Relaxed structures: Co3Cu

The outermost plane of Cu on both faces of a (11-20) film of Co3Cu was replaced by Pd, Ag or Pt. The film has 24 atoms in its cell. They relaxed, at the in-plane lattice that an earlier step gave it.

A (11-20) film of Co3Cu, about 7 Å thick ({110} on the underlying cubic axes), spin-polarized, relaxed in PBEsol:
24
Lattice="8.239 -0.0013 0 -0.7337 4.1967 0 0 0 19.1459" pbc="T T F"
Cu 4.119 -0.001 6.505
Co -0.367 2.098 6.629
Co 1.811 1.047 6.655
Co 5.694 3.148 6.655
Co 0 0 7.692
Co 6.042 1.061 7.684
Cu 3.753 2.098 7.664
Co 1.463 3.134 7.684
Cu 4.119 -0.001 8.957
Co 1.819 1.053 8.978
Co -0.367 2.098 8.959
Co 5.686 3.142 8.978
Co 0 0 10.187
Co 6.053 1.044 10.167
Cu 3.753 2.098 10.189
Co 1.452 3.151 10.167
Cu 4.119 -0.001 11.482
Co 1.83 1.036 11.462
Co -0.367 2.098 11.453
Co 5.675 3.16 11.462
Co 0 0 12.516
Co 6.061 1.05 12.491
Co 1.444 3.145 12.491
Cu 3.753 2.098 12.641

A (11-20) film of Co3Cu, about 7 Å thick ({110} on the underlying cubic axes), spin-polarized, relaxed in r2SCAN:
24
Lattice="8.239 -0.0013 0 -0.7337 4.1967 0 0 0 19.1459" pbc="T T F"
Cu 4.119 -0.001 6.469
Co 1.807 1.035 6.598
Co -0.367 2.098 6.614
Co 5.698 3.161 6.598
Co 6.036 1.058 7.648
Cu 3.753 2.098 7.632
Co 1.469 3.137 7.648
Co 0 0 7.706
Cu 4.119 -0.001 8.949
Co 1.829 1.061 8.972
Co -0.367 2.098 8.963
Co 5.677 3.134 8.972
Co 0 0 10.182
Co 6.043 1.036 10.174
Cu 3.753 2.098 10.197
Co 1.462 3.159 10.174
Co -0.367 2.098 11.439
Cu 4.119 -0.001 11.514
Co 1.836 1.039 11.497
Co 5.669 3.156 11.497
Co 0 0 12.532
Co 6.065 1.063 12.547
Co 1.44 3.133 12.547
Cu 3.753 2.098 12.676

A (11-20) film of Co3Cu, about 7 Å thick ({110} on the underlying cubic axes), with Pd for the outermost Cu, spin-polarized, relaxed in PBEsol:
24
Lattice="8.239 -0.0013 0 -0.7337 4.1967 0 0 0 19.1361" pbc="T T F"
Pd 4.119 -0.001 6.332
Co 1.799 1.07 6.634
Co -0.367 2.098 6.625
Co 5.706 3.126 6.634
Co 0 0 7.686
Co 6.044 1.052 7.68
Cu 3.753 2.098 7.688
Co 1.461 3.144 7.68
Cu 4.119 -0.001 8.932
Co 1.812 1.063 8.977
Co -0.367 2.098 8.957
Co 5.693 3.133 8.977
Co 0 0 10.179
Co 6.06 1.035 10.159
Cu 3.753 2.098 10.204
Co 1.445 3.161 10.159
Cu 4.119 -0.001 11.449
Co -0.367 2.098 11.45
Co 1.828 1.045 11.456
Co 5.677 3.15 11.456
Co 0 0 12.511
Co 6.073 1.028 12.502
Co 1.433 3.168 12.502
Pd 3.753 2.098 12.804

A (11-20) film of Co3Cu, about 7 Å thick ({110} on the underlying cubic axes), with Pd for the outermost Cu, spin-polarized, relaxed in r2SCAN:
24
Lattice="8.239 -0.0013 0 -0.7337 4.1967 0 0 0 19.1361" pbc="T T F"
Pd 4.119 -0.001 6.275
Co 1.797 1.059 6.574
Co -0.367 2.098 6.61
Co 5.708 3.137 6.574
Co 0 0 7.689
Co 6.032 1.054 7.659
Cu 3.753 2.098 7.659
Co 1.473 3.141 7.659
Cu 4.119 -0.001 8.927
Co 1.817 1.073 8.965
Co -0.367 2.098 8.971
Co 5.688 3.122 8.965
Co 0 0 10.165
Co 6.055 1.024 10.171
Cu 3.753 2.098 10.209
Co 1.45 3.171 10.171
Co -0.367 2.098 11.447
Cu 4.119 -0.001 11.477
Co 1.84 1.043 11.477
Co 5.665 3.152 11.477
Co 0 0 12.526
Co 6.075 1.038 12.562
Co 1.431 3.157 12.562
Pd 3.753 2.098 12.862

A (11-20) film of Co3Cu, about 7 Å thick ({110} on the underlying cubic axes), with Ag for the outermost Cu, spin-polarized, relaxed in PBEsol:
24
Lattice="8.239 -0.0013 0 -0.7337 4.1967 0 0 0 19.1361" pbc="T T F"
Ag 4.119 -0.001 6.189
Co 1.77 1.084 6.646
Co -0.367 2.098 6.62
Co 5.735 3.112 6.646
Co 0 0 7.695
Co 6.059 1.046 7.691
Cu 3.753 2.098 7.673
Co 1.447 3.149 7.691
Cu 4.119 -0.001 8.929
Co 1.823 1.065 8.977
Co -0.367 2.098 8.951
Co 5.682 3.13 8.977
Co 0 0 10.185
Co 6.049 1.032 10.159
Cu 3.753 2.098 10.208
Co 1.456 3.163 10.159
Co 1.813 1.051 11.445
Co -0.367 2.098 11.441
Co 5.692 3.144 11.445
Cu 4.119 -0.001 11.463
Co 0 0 12.516
Co 6.102 1.014 12.49
Co 1.403 3.182 12.49
Ag 3.753 2.098 12.947

A (11-20) film of Co3Cu, about 7 Å thick ({110} on the underlying cubic axes), with Ag for the outermost Cu, spin-polarized, relaxed in r2SCAN:
24
Lattice="8.239 -0.0013 0 -0.7337 4.1967 0 0 0 19.1361" pbc="T T F"
Ag 4.119 -0.001 6.075
Co 1.772 1.072 6.6
Co -0.367 2.098 6.613
Co 5.733 3.124 6.6
Co 6.044 1.033 7.646
Cu 3.753 2.098 7.629
Co 1.462 3.163 7.646
Co 0 0 7.716
Cu 4.119 -0.001 8.921
Co 1.831 1.08 8.976
Co -0.367 2.098 8.962
Co 5.674 3.116 8.976
Co 0 0 10.174
Co 6.041 1.018 10.16
Cu 3.753 2.098 10.215
Co 1.464 3.178 10.16
Co -0.367 2.098 11.42
Cu 4.119 -0.001 11.507
Co 1.828 1.064 11.49
Co 5.677 3.131 11.49
Co 0 0 12.523
Co 6.1 1.026 12.536
Co 1.405 3.17 12.536
Ag 3.753 2.098 13.061

A (11-20) film of Co3Cu, about 7 Å thick ({110} on the underlying cubic axes), with Pt for the outermost Cu, spin-polarized, relaxed in PBEsol:
24
Lattice="8.239 -0.0013 0 -0.7337 4.1967 0 0 0 19.1361" pbc="T T F"
Pt 4.119 -0.001 6.386
Co 1.809 1.062 6.614
Co -0.367 2.098 6.621
Co 5.696 3.134 6.614
Co 0 0 7.678
Co 6.039 1.056 7.664
Cu 3.753 2.098 7.697
Co 1.467 3.14 7.664
Cu 4.119 -0.001 8.958
Co 1.8 1.057 8.978
Co -0.367 2.098 8.955
Co 5.705 3.139 8.978
Co 0 0 10.181
Co 6.072 1.04 10.158
Cu 3.753 2.098 10.178
Co 1.433 3.155 10.158
Cu 4.119 -0.001 11.439
Co 1.834 1.041 11.472
Co -0.367 2.098 11.458
Co 5.672 3.154 11.472
Co 0 0 12.515
Co 6.063 1.035 12.522
Co 1.442 3.16 12.522
Pt 3.753 2.098 12.75

A (11-20) film of Co3Cu, about 7 Å thick ({110} on the underlying cubic axes), with Pt for the outermost Cu, spin-polarized, relaxed in r2SCAN:
24
Lattice="8.239 -0.0013 0 -0.7337 4.1967 0 0 0 19.1361" pbc="T T F"
Pt 4.119 -0.001 6.346
Co 1.808 1.058 6.544
Co 5.697 3.137 6.544
Co -0.367 2.098 6.608
Co 6.03 1.063 7.642
Co 1.476 3.133 7.642
Co 0 0 7.676
Cu 3.753 2.098 7.674
Cu 4.119 -0.001 8.956
Co 1.804 1.068 8.962
Co -0.367 2.098 8.966
Co 5.701 3.127 8.962
Co 0 0 10.17
Co 6.068 1.029 10.174
Cu 3.753 2.098 10.18
Co 1.438 3.166 10.174
Cu 4.119 -0.001 11.462
Co 1.843 1.034 11.494
Co -0.367 2.098 11.46
Co 5.663 3.161 11.494
Co 0 0 12.529
Co 6.064 1.039 12.592
Co 1.442 3.156 12.592
Pt 3.753 2.098 12.79
